Relaxed structures: NaZr2AsTe2

Films of NaZr2AsTe2 with (11-20) faces were cut to different thicknesses. Each has the bulk's composition, and bare surfaces. The in-plane lattice was held at the bulk's, and all atoms relaxed.

NaZr2AsTe2 (R-3m), relaxed in PBEsol:
{"group": "R-3m", "cell": {"a": 3.957, "c": 32.492}, "sites": [["As", "3b", 0, 0, 0.5], ["Na", "3a", 0, 0, 0], ["Te", "6c", 0, 0, 0.2662], ["Zr", "6c", 0, 0, 0.124]]}

The (11-20) surface of NaZr2AsTe2 (R-3m), 4.0 Å film, relaxed in r2SCAN:
12
Lattice="11.079 -0.0349 0 -1.4373 6.8132 0 0 0 14.9784" pbc="T T F"
Te 1.645 2.584 6.039
Te 7.996 4.194 6.039
As 5.539 -0.017 6.298
Na 0 0 6.87
Zr 6.713 2.069 7.406
Zr 2.929 4.709 7.406
Zr 3.647 1.303 7.573
Zr 5.995 5.475 7.573
Na -0.719 3.407 8.109
As 4.821 3.389 8.68
Te 8.715 0.788 8.939
Te 0.927 5.99 8.939

The (11-20) surface of NaZr2AsTe2 (R-3m), 4.0 Å film, relaxed in PBEsol:
12
Lattice="11.069 0.0003 0 -1.4146 6.7058 0 0 0 14.9784" pbc="T T F"
Te 1.608 2.582 6.055
Te 8.046 4.124 6.055
As 5.535 0 6.352
Na 0 0 6.808
Zr 6.746 2.05 7.427
Zr 2.909 4.656 7.427
Zr 3.616 1.303 7.551
Zr 6.039 5.403 7.551
Na -0.707 3.353 8.17
As 4.827 3.353 8.626
Te 8.754 0.771 8.923
Te 0.901 5.935 8.923

The (11-20) surface of NaZr2AsTe2 (R-3m), 5.9 Å film, relaxed in r2SCAN:
18
Lattice="11.079 -0.0349 0 -1.4373 6.8132 0 0 0 16.9569" pbc="T T F"
Te 1.976 1.866 6.168
Te 7.666 4.913 6.168
Na -0.719 3.407 6.3
As 5.539 -0.017 6.472
Zr 6.534 2.391 6.858
Zr 3.108 4.387 6.858
Na 0 0 8.478
Zr 3.805 0.97 8.478
Te 8.697 1.621 8.478
As 4.821 3.389 8.478
Te 0.944 5.158 8.478
Zr 5.836 5.808 8.478
Zr 6.534 2.391 10.099
Zr 3.108 4.387 10.099
As 5.539 -0.017 10.485
Na -0.719 3.407 10.657
Te 1.976 1.866 10.789
Te 7.666 4.913 10.789

The (11-20) surface of NaZr2AsTe2 (R-3m), 5.9 Å film, relaxed in PBEsol:
18
Lattice="11.069 0.0003 0 -1.4146 6.7058 0 0 0 16.9569" pbc="T T F"
Te 1.993 1.806 6.226
Te 7.662 4.9 6.226
Na -0.707 3.353 6.322
As 5.535 0 6.452
Zr 6.516 2.392 6.852
Zr 3.138 4.314 6.852
Na 0 0 8.478
Zr 3.841 0.936 8.478
Te 8.655 1.645 8.478
As 4.827 3.353 8.478
Te 0.999 5.061 8.478
Zr 5.814 5.771 8.478
Zr 6.516 2.392 10.105
Zr 3.138 4.314 10.105
As 5.535 0 10.505
Na -0.707 3.353 10.635
Te 1.993 1.806 10.731
Te 7.662 4.9 10.731

The (11-20) surface of NaZr2AsTe2 (R-3m), 7.9 Å film, relaxed in r2SCAN:
24
Lattice="11.079 -0.0349 0 -1.4373 6.8132 0 0 0 18.9353" pbc="T T F"
Te 2.093 1.96 6.054
Te 7.549 4.819 6.054
As 5.539 -0.017 6.434
Na -0.719 3.407 6.416
Zr 6.527 2.353 7.01
Zr 3.115 4.425 7.01
Na 0 0 7.562
Zr 3.82 0.905 8.402
Zr 5.821 5.873 8.402
Te 8.724 1.649 8.577
Te 0.918 5.129 8.577
As 4.821 3.389 8.676
As 5.539 -0.017 10.259
Te 1.637 1.723 10.358
Te 8.005 5.055 10.358
Zr 6.54 2.467 10.534
Zr 3.102 4.312 10.534
Na -0.719 3.407 11.373
Zr 3.834 1.019 11.926
Zr 5.808 5.76 11.926
Na 0 0 12.52
As 4.821 3.389 12.501
Te 8.267 1.412 12.881
Te 1.374 5.366 12.881

The (11-20) surface of NaZr2AsTe2 (R-3m), 7.9 Å film, relaxed in PBEsol:
24
Lattice="11.069 0.0003 0 -1.4146 6.7058 0 0 0 18.9353" pbc="T T F"
Te 2.103 1.899 6.117
Te 7.551 4.807 6.117
As 5.535 0 6.45
Na -0.707 3.353 6.439
Zr 6.527 2.353 7.027
Zr 3.128 4.354 7.027
Na 0 0 7.649
Zr 3.827 0.894 8.426
Zr 5.827 5.813 8.426
Te 8.7 1.672 8.613
Te 0.954 5.034 8.613
As 4.827 3.353 8.679
As 5.535 0 10.256
Te 1.662 1.681 10.322
Te 7.993 5.025 10.322
Zr 6.534 2.46 10.509
Zr 3.12 4.246 10.509
Na -0.707 3.353 11.286
Zr 3.835 1.001 11.909
Zr 5.82 5.705 11.909
Na 0 0 12.496
As 4.827 3.353 12.486
Te 8.259 1.454 12.818
Te 1.396 5.252 12.818
